Relaxed structures: LiTlCl4

One point defect at a time was put into LiTlCl4: Cl vacancy (next to 2 Li and 1 Tl); Li interstitial. The perfect cell has 36 atoms. Its lattice was held, and the atoms relaxed.

LiTlCl4 (C2/m), relaxed in r2SCAN+D3(BJ):
{"group": "C2/m", "cell": {"a": 13.205, "b": 3.855, "c": 6.358, "beta": 117.36}, "sites": [["Cl", "4i", 0.1169, 0.5, 0.2856], ["Cl", "4i", 0.1271, 0, 0.7988], ["Li", "2a", 0, 0, 0], ["Tl", "2d", 0, 0.5, 0.5]]}

A neutral Cl vacancy (next to 2 Li and 1 Tl) in LiTlCl4 (C2/m), 36-atom cell, spin-polarized, relaxed in r2SCAN+D3(BJ):
35
Lattice="3.7948 -5.7822 5.5708 -3.7948 -5.7822 -5.5708 9.4076 5.7822 -5.8395" pbc="T T T"
Tl 4.186 -1.909 -8.52
Cl 2.037 -1.929 -7.301
Cl 5.042 -3.898 -6.969
Cl 5.036 0 -6.831
Li 2.794 -3.913 -5.698
Li 2.788 0 -5.668
Cl 7.212 -1.996 -4.721
Cl 7.212 1.996 -4.721
Cl 7.186 -5.782 -4.647
Cl 0.48 -3.747 -4.574
Cl 10.054 0 -4.466
Cl 3.573 -5.782 -4.275
Cl 10.202 -3.954 -4.116
Cl 3.55 -1.945 -4.131
Cl 10.202 3.954 -4.116
Tl 7.947 0 -3.088
Tl 1.372 -5.782 -2.886
Tl 7.981 -3.874 -2.949
Tl 1.406 -1.944 -2.864
Cl 5.806 0 -1.845
Cl 5.832 -3.853 -1.73
Cl -0.725 -9.632 -1.536
Cl -0.725 -1.932 -1.536
Cl 8.837 -1.884 -1.398
Cl 2.246 0 -1.204
Cl 2.226 -7.774 -1.121
Cl 2.226 -3.791 -1.121
Li 6.589 -1.869 -0.127
Li 0.019 0 0
Li 0.184 -7.999 0.197
Li 0.184 -3.566 0.197
Cl 4.274 -2.035 0.997
Cl 4.342 -5.782 1.075
Cl 7.345 -3.837 1.44
Tl 5.201 -3.838 2.707

A neutral Cl vacancy (next to 2 Li and 1 Tl) in LiTlCl4 (C2/m), 36-atom cell, spin-polarized, relaxed in rVV10:
35
Lattice="3.7028 -5.8678 5.5681 -3.7028 -5.8678 -5.5681 9.3509 5.8678 -5.9532" pbc="T T T"
Tl 4.205 -1.935 -8.601
Cl 2.016 -1.955 -7.351
Cl 5.069 -3.955 -7.007
Cl 5.072 0 -6.869
Li 2.818 -3.985 -5.747
Li -3.676 -5.868 -5.562
Cl 7.148 -2.026 -4.856
Cl 7.148 2.026 -4.856
Cl 7.116 -5.868 -4.78
Cl 0.468 -3.794 -4.655
Cl 10.027 0 -4.581
Cl 3.595 -5.868 -4.339
Cl 10.181 -4.019 -4.219
Cl 3.599 -1.983 -4.198
Cl 10.181 4.019 -4.219
Tl 7.876 0 -3.175
Tl 7.908 -3.933 -3.033
Tl 1.335 -5.868 -2.927
Tl 1.419 -1.971 -2.894
Cl 5.694 0 -1.903
Cl 5.719 -3.913 -1.782
Cl -0.745 -9.787 -1.527
Cl -0.745 -1.948 -1.527
Cl 8.772 -1.913 -1.439
Cl 2.275 0 -1.191
Cl 2.226 -7.865 -1.116
Cl 2.226 -3.871 -1.116
Li 6.51 -5.868 -0.162
Li 6.521 -1.883 -0.179
Li 0.199 -8.123 0.219
Li 0.199 -3.612 0.219
Cl 4.171 -2.074 0.913
Cl 4.258 -5.868 0.997
Cl 7.302 -3.884 1.37
Tl 5.122 -3.897 2.674

A neutral Li interstitial in LiTlCl4 (C2/m), 36-atom cell, relaxed in r2SCAN+D3(BJ):
37
Lattice="3.7948 -5.7822 5.5708 -3.7948 -5.7822 -5.5708 9.4076 5.7822 -5.8395" pbc="T T T"
Tl 4.172 -1.908 -8.555
Cl 2.014 -1.919 -7.296
Cl 5.041 -3.822 -6.96
Cl 5.022 0 -6.879
Li 2.791 -3.919 -5.711
Cl 7.173 -5.782 -4.683
Cl 7.18 -1.982 -4.689
Cl 7.18 1.982 -4.689
Cl 3.818 -5.782 -4.441
Cl 0.593 -3.976 -4.447
Cl 10.162 -3.94 -4.271
Cl 10.162 3.94 -4.271
Cl 10.137 0 -4.248
Cl 3.502 -1.945 -4.119
Li -1.283 -5.782 -3.822
Tl 7.967 -3.874 -2.985
Tl 7.982 0 -3.039
Tl 1.351 -1.98 -2.873
Tl 2.007 -5.782 -2.555
Cl 5.823 0 -1.843
Cl 5.809 -3.864 -1.725
Cl -0.815 -9.616 -1.639
Cl -0.815 -1.948 -1.639
Cl -0.681 -5.782 -1.544
Cl 8.836 -1.96 -1.389
Cl 2.163 0 -1.183
Cl 2.295 -7.986 -0.962
Cl 2.295 -3.579 -0.962
Li 13.027 0 -0.455
Li -0.041 -7.675 -0.09
Li 6.551 -5.782 -0.126
Li -0.041 -3.889 -0.09
Li 6.586 -1.863 -0.14
Cl 4.322 -5.782 1.065
Cl 4.388 -1.806 1.124
Cl 7.296 -3.838 1.452
Tl 5.146 -3.802 2.698

A neutral Li interstitial in LiTlCl4 (C2/m), 36-atom cell, relaxed in rVV10:
37
Lattice="3.7028 -5.8678 5.5681 -3.7028 -5.8678 -5.5681 9.3509 5.8678 -5.9532" pbc="T T T"
Tl 4.192 -1.936 -8.64
Cl 1.992 -1.944 -7.345
Cl 5.06 -3.889 -6.997
Cl 5.055 0 -6.918
Li 2.806 -3.983 -5.766
Cl 7.119 -5.868 -4.832
Cl 7.097 -2.004 -4.824
Cl 7.097 2.004 -4.824
Cl 3.856 -5.868 -4.491
Cl 0.624 -4.068 -4.489
Cl 10.133 -3.983 -4.396
Cl 10.105 0 -4.358
Cl 10.133 3.983 -4.396
Cl 3.555 -1.972 -4.189
Li -1.258 -5.868 -3.822
Tl 7.895 -3.932 -3.072
Tl 7.897 0 -3.13
Tl 1.365 -2.01 -2.909
Tl 2.06 -5.868 -2.545
Cl 5.702 0 -1.884
Cl 5.695 -3.924 -1.777
Cl -0.843 -9.75 -1.64
Cl -0.843 -1.985 -1.64
Cl -0.664 -5.868 -1.539
Cl 8.762 -1.979 -1.429
Cl 2.176 0 -1.181
Cl 2.315 -8.1 -0.936
Cl 2.315 -3.635 -0.936
Li 12.852 0 -0.621
Li 6.484 -5.868 -0.19
Li 6.509 -1.884 -0.198
Li -0.045 -7.784 -0.086
Li -0.045 -3.952 -0.086
Cl 4.232 -5.868 0.984
Cl 4.327 -1.8 1.079
Cl 7.258 -3.896 1.379
Tl 5.068 -3.858 2.659
